Relaxed structures: Ta2WC3

In Ta2WC3, every W atom was replaced by Cr or Nb. Each began in the structure of Ta2WC3, and the atoms and the lattice relaxed within its symmetry.

Ta2CrC3 (C2/m), held on the lattice of Ta2WC3, spin-polarized, relaxed in PBEsol:
{"group": "C2/m", "cell": {"a": 13.577, "b": 3.12, "c": 6.222, "beta": 103.12}, "sites": [["C", "4i", 0.0005, 0.5, 0.2511], ["C", "4i", 0.1665, 0, 0.0832], ["C", "4i", 0.1706, 0, 0.5697], ["Cr", "4i", 0.1632, 0.5, 0.3305], ["Ta", "2a", 0, 0, 0], ["Ta", "2c", 0, 0, 0.5], ["Ta", "4i", 0.172, 0.5, 0.8214]]}
